Relaxed structures: LuFe4Cu3O12

In LuFe4Cu3O12, one Cu atom in 6 was replaced by Ni, Pt or Hg. All runs used one cell of 40 atoms, in which the atoms and the lattice relaxed.

Ni substituting for Cu in LuFe4Cu3O12 (Im-3), 1 in 6, spin-polarized, relaxed in r2SCAN (doubtful):
{"group": "Pmmm", "cell": {"a": 7.221, "b": 7.258, "c": 7.318}, "sites": [["Cu", "1a", 0, 0, 0], ["Cu", "1b", 0.5, 0, 0], ["Cu", "1d", 0.5, 0, 0.5], ["Cu", "1g", 0, 0.5, 0.5], ["Cu", "1h", 0.5, 0.5, 0.5], ["Fe", "8A", 0.2494, 0.2503, 0.2505], ["Lu", "1c", 0, 0, 0.5], ["Lu", "1f", 0.5, 0.5, 0], ["Ni", "1e", 0, 0.5, 0], ["O", "4u", 0, 0.2978, 0.3288], ["O", "4v", 0.5, 0.2022, 0.1718], ["O", "4w", 0.1756, 0, 0.1989], ["O", "4x", 0.3252, 0.5, 0.3], ["O", "4y", 0.1915, 0.3299, 0], ["O", "4z", 0.3007, 0.1742, 0.5]]}

Ni substituting for Cu in LuFe4Cu3O12 (Im-3), 1 in 6, spin-polarized, relaxed in PBEsol (doubtful):
{"group": "Pmmm", "cell": {"a": 7.046, "b": 7.077, "c": 7.088}, "sites": [["Cu", "1a", 0, 0, 0], ["Cu", "1b", 0.5, 0, 0], ["Cu", "1d", 0.5, 0, 0.5], ["Cu", "1g", 0, 0.5, 0.5], ["Cu", "1h", 0.5, 0.5, 0.5], ["Fe", "8A", 0.2494, 0.2504, 0.2497], ["Lu", "1c", 0, 0, 0.5], ["Lu", "1f", 0.5, 0.5, 0], ["Ni", "1e", 0, 0.5, 0], ["O", "4u", 0, 0.2978, 0.3258], ["O", "4v", 0.5, 0.2018, 0.1746], ["O", "4w", 0.1765, 0, 0.1996], ["O", "4x", 0.3236, 0.5, 0.2995], ["O", "4y", 0.1953, 0.3269, 0], ["O", "4z", 0.2997, 0.176, 0.5]]}

Pt substituting for Cu in LuFe4Cu3O12 (Im-3), 1 in 6, spin-polarized, relaxed in r2SCAN (doubtful):
40
Lattice="0 0 7.2763 -7.2741 0.0002 0 0.0002 -7.3643 0" pbc="T T T"
Cu -3.643 -7.362 0.006
Lu -0.003 -7.35 0.006
O -5.097 -6.079 0.006
O -2.191 -6.078 0.006
Cu -3.643 -3.679 0.006
Cu -0.007 -3.681 0.006
O -5.096 -1.281 0.006
O -2.192 -1.281 0.006
O -0.008 -5.146 1.274
O -0.006 -2.218 1.275
O -4.905 -3.68 1.447
O -2.381 -3.679 1.448
Fe -5.45 -5.495 1.818
Fe -1.835 -5.495 1.817
Fe -5.452 -1.863 1.816
Fe -1.833 -1.863 1.815
O -5.993 -7.361 2.142
O -1.292 -7.362 2.141
O -3.64 -5.896 2.37
O -3.642 -1.465 2.37
Cu -3.64 -7.363 3.644
Pt -0.006 -7.362 3.644
O -5.775 -4.918 3.644
O -1.509 -4.918 3.644
Lu -3.64 -3.672 3.644
Cu -0.005 -3.679 3.644
O -5.775 -2.44 3.644
O -1.511 -2.441 3.644
O -3.64 -5.896 4.918
O -3.642 -1.465 4.918
O -5.993 -7.361 5.146
O -1.292 -7.362 5.147
Fe -5.45 -5.495 5.47
Fe -1.835 -5.495 5.471
Fe -5.452 -1.863 5.472
Fe -1.833 -1.863 5.473
O -4.905 -3.68 5.841
O -2.381 -3.679 5.84
O -0.008 -5.146 6.014
O -0.006 -2.218 6.013

Pt substituting for Cu in LuFe4Cu3O12 (Im-3), 1 in 6, spin-polarized, relaxed in PBEsol (doubtful):
40
Lattice="-0.0001 0 7.1001 -7.1068 0 0.0001 0 -7.1349 0" pbc="T T T"
Cu -3.559 -7.132 0.006
Lu -0.005 -7.131 0.006
O -4.977 -5.868 0.006
O -2.141 -5.868 0.006
Cu -3.559 -3.565 0.006
Cu -0.006 -3.565 0.006
O -4.977 -1.262 0.006
O -2.141 -1.262 0.006
O -0.006 -4.987 1.254
O -0.006 -2.142 1.254
O -4.806 -3.565 1.423
O -2.312 -3.565 1.423
Fe -5.315 -5.322 1.766
Fe -1.803 -5.322 1.766
Fe -5.315 -1.807 1.766
Fe -1.803 -1.807 1.766
O -5.836 -7.132 2.072
O -1.282 -7.132 2.072
O -3.559 -5.698 2.301
O -3.559 -1.432 2.3
Cu -3.559 -7.132 3.556
Pt -0.006 -7.132 3.556
O -5.648 -4.787 3.556
O -1.47 -4.787 3.556
Lu -3.558 -3.564 3.556
Cu -0.006 -3.565 3.556
O -5.647 -2.343 3.556
O -1.471 -2.343 3.556
O -3.559 -5.698 4.811
O -3.559 -1.432 4.811
O -5.836 -7.132 5.039
O -1.282 -7.132 5.039
Fe -5.315 -5.322 5.345
Fe -1.803 -5.322 5.345
Fe -5.315 -1.808 5.346
Fe -1.803 -1.807 5.346
O -4.806 -3.565 5.689
O -2.312 -3.565 5.689
O -0.006 -4.988 5.858
O -0.006 -2.143 5.857

Hg substituting for Cu in LuFe4Cu3O12 (Im-3), 1 in 6, spin-polarized, relaxed in r2SCAN (doubtful):
40
Lattice="-0.0013 -0.0002 7.4186 -7.291 -0.0005 0.0013 -0.0005 -7.2673 0.0002" pbc="T T T"
O -0.005 -5.081 1.279
O -0.001 -2.184 1.28
O -4.91 -3.632 1.484
O -2.387 -3.632 1.485
Fe -5.45 -5.427 1.823
Fe -1.849 -5.427 1.821
Fe -5.45 -1.837 1.824
Fe -1.846 -1.836 1.821
O -5.932 -7.267 2.003
O -1.363 -7.265 1.997
O -3.647 -5.797 2.432
O -3.649 -1.466 2.433
Cu -3.647 -7.265 3.706
Hg -0.007 -7.264 3.706
O -5.834 -4.919 3.708
O -1.458 -4.923 3.704
Lu -3.649 -3.626 3.71
Cu -0.003 -3.632 3.705
O -5.833 -2.346 3.708
O -1.464 -2.345 3.704
O -3.646 -5.796 4.98
O -3.647 -1.466 4.98
O -1.364 -7.266 5.418
O -5.934 -0.002 5.409
Fe -5.451 -5.427 5.59
Fe -1.848 -5.427 5.592
Fe -5.451 -1.837 5.591
Fe -1.847 -1.836 5.593
O -4.909 -3.63 5.927
O -2.387 -3.631 5.926
O -0.008 -5.081 6.133
O -0.004 -2.184 6.133
Lu -7.285 -7.263 7.417
Cu -3.651 -7.266 7.417
O -5.06 -5.945 7.415
O -2.253 -5.937 7.417
Cu -3.649 -3.631 7.416
Cu -0.005 -3.632 7.416
O -5.053 -1.324 7.415
O -2.249 -1.325 7.418

Hg substituting for Cu in LuFe4Cu3O12 (Im-3), 1 in 6, spin-polarized, relaxed in PBEsol (doubtful):
40
Lattice="0 0 7.2893 -7.1322 -0.0001 0 -0.0001 -7.1128 0" pbc="T T T"
O -0.002 -4.974 1.266
O -0.002 -2.135 1.266
O -4.82 -3.555 1.47
O -2.316 -3.554 1.468
Fe -5.324 -5.311 1.782
Fe -1.812 -5.31 1.784
Fe -5.324 -1.799 1.782
Fe -1.812 -1.799 1.784
O -5.793 -7.111 1.968
O -1.345 -7.111 1.97
O -3.568 -5.665 2.375
O -3.568 -1.444 2.375
Cu -3.568 -7.111 3.641
Hg -0.001 -7.111 3.641
O -5.707 -4.827 3.641
O -1.43 -4.827 3.641
Lu -3.572 -3.554 3.641
Cu -0.002 -3.554 3.641
O -5.706 -2.282 3.641
O -1.43 -2.282 3.641
O -3.569 -5.665 4.908
O -3.569 -1.444 4.908
O -5.794 -7.111 5.315
O -1.345 -7.111 5.312
Fe -5.324 -5.31 5.5
Fe -1.813 -5.309 5.498
Fe -5.325 -1.798 5.501
Fe -1.812 -1.799 5.499
O -4.82 -3.555 5.813
O -2.316 -3.554 5.813
O -0.002 -4.973 6.016
O -0.002 -2.135 6.017
Cu -3.568 -7.111 7.286
Lu -0.007 -7.11 7.285
O -4.943 -5.796 7.286
O -2.191 -5.797 7.286
Cu -3.568 -3.554 7.286
Cu -0.002 -3.554 7.286
O -4.942 -1.315 7.286
O -2.191 -1.312 7.286
